Relaxed structures: Pb3ZrTi2O9

The amount of N in Pb3ZrTi2O9 was varied, by putting it in place of one O atom (site 2 of 6) in cells of 30 and 15 atoms. In each cell the atoms and the lattice relaxed.

N substituting for O (site 2 of 6) in Pb3ZrTi2O9 (Pmm2), 5.56% N, spin-polarized, relaxed in PBEsol (VASP):
30
Lattice="-4.2455 -3.9564 -0.0021 -4.2455 3.9564 -0.0021 -0.0056 0 -11.9" pbc="T T T"
O -2.204 -1.978 -11.881
Pb -7.967 0.003 -11.883
Pb -3.721 -0.003 -11.881
O -2.177 1.978 -11.889
Ti -6.032 -1.978 -9.968
O -4.267 -1.978 -9.983
O -6.397 -0.002 -9.975
O -2.152 0.002 -9.973
Ti -6.047 1.978 -9.969
O -4.275 1.978 -9.961
O -2.195 -1.978 -8.081
O -2.141 1.978 -8.067
Pb -7.967 -0.014 -8.037
Pb -3.721 0.014 -8.035
Zr -6.087 -1.978 -5.958
O -6.48 -0.001 -6.021
O -2.234 0.001 -6.019
Zr -6.065 1.978 -5.99
O -4.103 1.978 -6.037
O -4.119 -1.978 -5.943
Pb -7.914 0.062 -3.851
O -2.17 1.978 -3.852
N -2.154 -1.978 -3.836
Pb -3.668 -0.062 -3.849
Ti -6.058 -1.978 -1.909
O -4.287 -1.978 -1.933
O -6.385 -0.005 -1.899
O -2.14 0.005 -1.897
Ti -5.998 1.978 -1.895
O -4.227 1.978 -1.895

N substituting for O (site 2 of 6) in Pb3ZrTi2O9 (Pmm2), 11.1% N, relaxed in PBEsol (VASP):
15
Lattice="0 -3.9413 0 -4.215 0 0.0011 0.0032 0 -12.048" pbc="T T T"
O -2.168 -1.971 -12.012
Pb -3.709 0 -12.006
Ti -1.786 -1.971 -10.088
O -0.013 -1.971 -10.097
O -2.135 0 -10.097
O -2.134 -1.971 -8.19
Pb -3.712 0 -8.139
O -4.075 -1.971 -6.157
Zr -1.815 -1.971 -6.084
O -2.227 0 -6.096
N -2.173 -1.971 -3.888
Pb -3.536 0 -3.887
Ti -1.775 -1.971 -1.883
O -0.009 -1.971 -1.886
O -2.129 0 -1.888
